Relaxed structures: MgLa2BiO6

In MgLa2BiO6, every Mg atom was replaced by Ca or Fe. Each began in the structure of MgLa2BiO6, and the atoms and the lattice relaxed within its symmetry.

MgLa2BiO6 (R-3), unstable to distortion according to a learned potential, relaxed in r2SCAN+rVV10 (VASP):
{"group": "R-3", "cell": {"a": 5.898, "c": 13.902}, "sites": [["Bi", "3a", 0, 0, 0], ["La", "6c", 0, 0, 0.2601], ["Mg", "3b", 0, 0, 0.5], ["O", "18f", 0.0212, 0.4092, 0.2513]]}

MgLa2BiO6 (R-3), unstable to distortion according to a learned potential, relaxed in PBE (CP2K):
{"group": "R-3", "cell": {"a": 6.016, "c": 14.36}, "sites": [["Bi", "3a", 0, 0, 0], ["La", "6c", 0, 0, 0.2684], ["Mg", "3b", 0, 0, 0.5], ["O", "18f", 0.0284, 0.4072, 0.2547]]}

CaLa2BiO6 (R-3), unstable to distortion according to a learned potential, relaxed in PBEsol (VASP):
{"group": "R-3", "cell": {"a": 6.029, "c": 15.47}, "sites": [["Bi", "3a", 0, 0, 0], ["Ca", "3b", 0, 0, 0.5], ["La", "6c", 0, 0, 0.2819], ["O", "18f", 0.0212, 0.3958, 0.2629]]}

CaLa2BiO6 (R-3), unstable to distortion according to a learned potential, relaxed in r2SCAN+rVV10 (VASP):
{"group": "R-3", "cell": {"a": 6.059, "c": 15.02}, "sites": [["Bi", "3a", 0, 0, 0], ["Ca", "3b", 0, 0, 0.5], ["La", "6c", 0, 0, 0.2737], ["O", "18f", 0.0142, 0.3912, 0.2599]]}

CaLa2BiO6 (R-3), unstable to distortion according to a learned potential, relaxed in PBE (CP2K):
{"group": "R-3", "cell": {"a": 6.138, "c": 15.942}, "sites": [["Bi", "3a", 0, 0, 0], ["Ca", "3b", 0, 0, 0.5], ["La", "6c", 0, 0, 0.2844], ["O", "18f", 0.0243, 0.3947, 0.2633]]}

FeLa2BiO6 (R-3), spin-polarized, relaxed in r2SCAN+rVV10 (VASP):
{"group": "R-3", "cell": {"a": 5.988, "c": 13.84}, "sites": [["Bi", "3a", 0, 0, 0], ["Fe", "3b", 0, 0, 0.5], ["La", "6c", 0, 0, 0.2656], ["O", "18f", 0.0382, 0.2925, 0.5851]]}

FeLa2BiO6 (R-3), spin-polarized, relaxed in PBE (CP2K):
{"group": "R-3", "cell": {"a": 6.081, "c": 14.151}, "sites": [["Bi", "3a", 0, 0, 0], ["Fe", "3b", 0, 0, 0.5], ["La", "6c", 0, 0, 0.2708], ["O", "18f", 0.0322, 0.2874, 0.5862]]}
